Relaxed structures: Ba2Ag3Se2S2

In Ba2Ag3Se2S2, every S atom was replaced by P or Te. Each began in the structure of Ba2Ag3Se2S2, and the atoms and the lattice relaxed within its symmetry.

Ba2Ag3Se2S2 (I4/mmm), relaxed in vdW-DF-cx (SIESTA):
{"group": "I4/mmm", "cell": {"a": 4.852, "c": 18.734}, "sites": [["Ag", "2a", 0, 0, 0], ["Ag", "4d", 0, 0.5, 0.25], ["Ba", "4e", 0, 0, 0.3921], ["S", "4c", 0, 0.5, 0], ["Se", "4e", 0, 0, 0.175]]}

Ba2Ag3Se2P2 (I4/mmm), unstable to distortion according to a learned potential, relaxed in PBEsol (Quantum ESPRESSO):
{"group": "I4/mmm", "cell": {"a": 4.634, "c": 20.614}, "sites": [["Ag", "2a", 0, 0, 0], ["Ag", "4d", 0, 0.5, 0.25], ["Ba", "4e", 0, 0, 0.3858], ["P", "4c", 0, 0.5, 0], ["Se", "4e", 0, 0, 0.1772]]}

Ba2Ag3Se2P2 (I4/mmm), unstable to distortion according to a learned potential, relaxed in vdW-DF-cx (SIESTA):
{"group": "I4/mmm", "cell": {"a": 4.71, "c": 20.338}, "sites": [["Ag", "2a", 0, 0, 0], ["Ag", "4d", 0, 0.5, 0.25], ["Ba", "4e", 0, 0, 0.3853], ["P", "4c", 0, 0.5, 0], ["Se", "4e", 0, 0, 0.1746]]}

Ba2Ag3Se2Te2 (I4/mmm), unstable to distortion according to a learned potential, relaxed in PBEsol (Quantum ESPRESSO):
{"group": "I4/mmm", "cell": {"a": 5.3, "c": 18.529}, "sites": [["Ag", "2a", 0, 0, 0], ["Ag", "4d", 0, 0.5, 0.25], ["Ba", "4e", 0, 0, 0.3779], ["Se", "4e", 0, 0, 0.2], ["Te", "4c", 0, 0.5, 0]]}

Ba2Ag3Se2Te2 (I4/mmm), unstable to distortion according to a learned potential, relaxed in vdW-DF-cx (SIESTA):
{"group": "I4/mmm", "cell": {"a": 5.363, "c": 18.131}, "sites": [["Ag", "2a", 0, 0, 0], ["Ag", "4d", 0, 0.5, 0.25], ["Ba", "4e", 0, 0, 0.3769], ["Se", "4e", 0, 0, 0.1934], ["Te", "4c", 0, 0.5, 0]]}
